Relaxed structures: Ba2ZrTiO6

In Ba2ZrTiO6, a fraction x of the Ba atoms was replaced by Sr. Every composition used one cell of 10 atoms with 2 of these sites, and the atoms and the lattice relaxed.

Ba2ZrTiO6 (Fm-3m), relaxed in PBEsol+U:
{"group": "Fm-3m", "cell": {"a": 8.15}, "sites": [["Ba", "8c", 0.25, 0.25, 0.25], ["O", "24e", 0, 0, 0.257], ["Ti", "4b", 0, 0, 0.5], ["Zr", "4a", 0, 0, 0]]}

BaSrZrTiO6 (F-43m), relaxed in PBEsol+U:
{"group": "F-43m", "cell": {"a": 8.089}, "sites": [["Ba", "4c", 0.25, 0.25, 0.25], ["O", "24f", 0, 0, 0.257], ["Sr", "4d", 0.25, 0.25, 0.75], ["Ti", "4b", 0, 0, 0.5], ["Zr", "4a", 0, 0, 0]]}

Sr2ZrTiO6 (Fm-3m), unstable to distortion according to a learned potential, relaxed in PBEsol+U:
{"group": "Fm-3m", "cell": {"a": 8.023}, "sites": [["O", "24e", 0, 0, 0.257], ["Sr", "8c", 0.25, 0.25, 0.25], ["Ti", "4b", 0, 0, 0.5], ["Zr", "4a", 0, 0, 0]]}
